Relaxed structures: NbW2Mo8

Biaxial strain was applied to NbW2Mo8 in the (001) plane. Positive strain is tensile. Indices refer to the conventional cell of the ordered crystal (C2/m). The atoms and the rest of the lattice relaxed, so that the only stress is the imposed one.

NbW2Mo8 (C2/m), relaxed in PBEsol (Quantum ESPRESSO):
{"group": "C2/m", "cell": {"a": 12.953, "b": 4.444, "c": 6.849, "beta": 119.95}, "sites": [["Mo", "4i", 0.0452, 0.5, 0.7258], ["Mo", "4i", 0.0907, 0, 0.4553], ["Mo", "4i", 0.1377, 0.5, 0.1825], ["Mo", "4i", 0.1828, 0, 0.9075], ["Nb", "2a", 0, 0, 0], ["W", "4i", 0.2277, 0.5, 0.6361]]}

NbW2Mo8 (C2/m), -1.2% biaxial strain in the (001) plane, relaxed in r2SCAN (VASP):
{"group": "C2/m", "cell": {"a": 12.911, "b": 4.426, "c": 6.953, "beta": 119.45}, "sites": [["Mo", "4i", 0.0453, 0.5, 0.726], ["Mo", "4i", 0.0908, 0, 0.4554], ["Mo", "4i", 0.1379, 0.5, 0.1831], ["Mo", "4i", 0.1828, 0, 0.9076], ["Nb", "2a", 0, 0, 0], ["W", "4i", 0.2277, 0.5, 0.636]]}

NbW2Mo8 (C2/m), -1.2% biaxial strain in the (001) plane, relaxed in PBEsol (Quantum ESPRESSO):
{"group": "C2/m", "cell": {"a": 12.798, "b": 4.39, "c": 6.896, "beta": 119.44}, "sites": [["Mo", "4i", 0.0453, 0.5, 0.726], ["Mo", "4i", 0.0905, 0, 0.4551], ["Mo", "4i", 0.1377, 0.5, 0.1827], ["Mo", "4i", 0.1827, 0, 0.9076], ["Nb", "2a", 0, 0, 0], ["W", "4i", 0.2275, 0.5, 0.636]]}

NbW2Mo8 (C2/m), +1.2% biaxial strain in the (001) plane, relaxed in r2SCAN (VASP):
{"group": "C2/m", "cell": {"a": 13.225, "b": 4.534, "c": 6.865, "beta": 120.45}, "sites": [["Mo", "4i", 0.045, 0.5, 0.7253], ["Mo", "4i", 0.091, 0, 0.4558], ["Mo", "4i", 0.138, 0.5, 0.1828], ["Mo", "4i", 0.1829, 0, 0.9076], ["Nb", "2a", 0, 0, 0], ["W", "4i", 0.228, 0.5, 0.6364]]}

NbW2Mo8 (C2/m), +1.2% biaxial strain in the (001) plane, relaxed in PBEsol (Quantum ESPRESSO):
{"group": "C2/m", "cell": {"a": 13.109, "b": 4.497, "c": 6.812, "beta": 120.48}, "sites": [["Mo", "4i", 0.0451, 0.5, 0.7255], ["Mo", "4i", 0.0908, 0, 0.4555], ["Mo", "4i", 0.1378, 0.5, 0.1823], ["Mo", "4i", 0.1828, 0, 0.9075], ["Nb", "2a", 0, 0, 0], ["W", "4i", 0.2278, 0.5, 0.6362]]}

NbW2Mo8 (C2/m), +2.4% biaxial strain in the (001) plane, relaxed in r2SCAN (VASP):
{"group": "C2/m", "cell": {"a": 13.325, "b": 4.587, "c": 6.83, "beta": 120.56}, "sites": [["Mo", "4i", 0.0448, 0.5, 0.3646], ["Mo", "4i", 0.0911, 0, 0.7263], ["Mo", "4i", 0.138, 0.5, 0.0934], ["Mo", "4i", 0.1831, 0, 0.4585], ["Nb", "2a", 0, 0, 0], ["W", "4i", 0.2282, 0.5, 0.8198]]}

NbW2Mo8 (C2/m), +2.4% biaxial strain in the (001) plane, relaxed in PBEsol (Quantum ESPRESSO):
{"group": "C2/m", "cell": {"a": 13.209, "b": 4.55, "c": 6.78, "beta": 120.61}, "sites": [["Mo", "4i", 0.0449, 0.5, 0.3647], ["Mo", "4i", 0.0909, 0, 0.7262], ["Mo", "4i", 0.1378, 0.5, 0.0935], ["Mo", "4i", 0.1829, 0, 0.4584], ["Nb", "2a", 0, 0, 0], ["W", "4i", 0.2279, 0.5, 0.8194]]}

NbW2Mo8 (C2/m), +2.4% biaxial strain in the (001) plane, other dimensions held, relaxed in r2SCAN (VASP):
{"group": "C2/m", "cell": {"a": 13.382, "b": 4.587, "c": 6.946, "beta": 120.54}, "sites": [["Mo", "4i", 0.0449, 0.5, 0.7251], ["Mo", "4i", 0.0912, 0, 0.456], ["Mo", "4i", 0.1383, 0.5, 0.1834], ["Mo", "4i", 0.183, 0, 0.9077], ["Nb", "2a", 0, 0, 0], ["W", "4i", 0.2281, 0.5, 0.6364]]}

NbW2Mo8 (C2/m), +2.4% biaxial strain in the (001) plane, other dimensions held, relaxed in PBEsol (Quantum ESPRESSO):
{"group": "C2/m", "cell": {"a": 13.264, "b": 4.55, "c": 6.891, "beta": 120.54}, "sites": [["Mo", "4i", 0.0451, 0.5, 0.7252], ["Mo", "4i", 0.091, 0, 0.4557], ["Mo", "4i", 0.1381, 0.5, 0.1828], ["Mo", "4i", 0.1829, 0, 0.9075], ["Nb", "2a", 0, 0, 0], ["W", "4i", 0.2279, 0.5, 0.6363]]}
